Trigonal MgIrF6 from first principles

MgIrF6 was built from HgRhF6 (R-3) by replacing Rh by Ir, then replacing Hg by Mg.

We optimised the atoms and lattice with plane-wave r2SCAN in our DFT code, keeping the symmetry. We then ran PBEsol+SOC (VASP) on the result. For comparison we relaxed it with the hybrid HSE06 (our DFT code) and PBEsol (our DFT code).

Computing times, on virtual CPUs of a shared AMD EPYC server
Method | k-points | One run
r2SCAN (our DFT code) | 10×10×10 | 1.9 min on 1 CPU
PBEsol (our DFT code) | 10×10×10 | 68 s on 1 CPU
PBEsol+SOC (VASP) | 10×10×10 | not given
TM (VASP) | 10×10×10 | not given
r2SCAN+D3(BJ) (our DFT code) | 10×10×10 | 68 s on 1 CPU
HSE06 (our DFT code) | 3×3×3 | 36 s on 1 CPU
One run is the wall time to compute the 8-atom cell from scratch, at fixed geometry with those k-points, plus any analysis of its bands, orbitals and charges, which differs between methods. Semilocal runs correct the energies, forces and stresses of HSE06 (our DFT code) for a coarse k-mesh, and a single run's time leaves them out.

The HSE06 k-mesh is coarse, which can put its gap about 0.05 eV off. The density of states is a broadened average over interpolated bands, and can be 20% or more from the value at the Fermi level itself. Bulk MgIrF6 was computed with parallel spins. At its relaxed geometry under PBEsol, the lower of two antiparallel starts ends about 20 meV per magnetic atom higher, and no other order was tried. A review of the runs doubts the spin moment per atom from LDA (SIESTA), as the smearing may have much effect on the result.

data_MgIrF6
_symmetry_space_group_name_H-M 'R-3'
_symmetry_Int_Tables_number 148
_cell_length_a 5.025
_cell_length_b 5.025
_cell_length_c 13.672
_cell_angle_alpha 90
_cell_angle_beta 90
_cell_angle_gamma 120
loop_
_atom_site_label
_atom_site_fract_x
_atom_site_fract_y
_atom_site_fract_z
F1 0.0362 0.3392 0.0836
Ir1 0 0 0.5
Mg1 0 0 0

At 0 K, PBEsol finds no imaginary vibration at the zone centre.

Property | r2SCAN | HSE06 | PBEsol | PBEsol+SOC
Band gap (eV) | 0.48 | 2.07 | 0.00 | 0.30
Formation energy (eV/atom) | −2.484 | −2.400 | −2.222 | n/a
Spin moment per atom (μB) | 0.12 | 0.12 | 0.12 | 0.04
Volume per atom (Å³) | 12.46 | 13.27 | 12.88 | n/a
Bulk modulus (GPa) | 32 | n/a | 24 | n/a
Density of states at E_F (states/eV per atom) | n/a | n/a | 0.90 | n/a

In r2SCAN the valence edge is mainly Ir d and F p; the conduction edge is mainly Ir d and F p. Local-orbital LDA in the program SIESTA disagrees on the volume per atom, giving 11.00 Å³.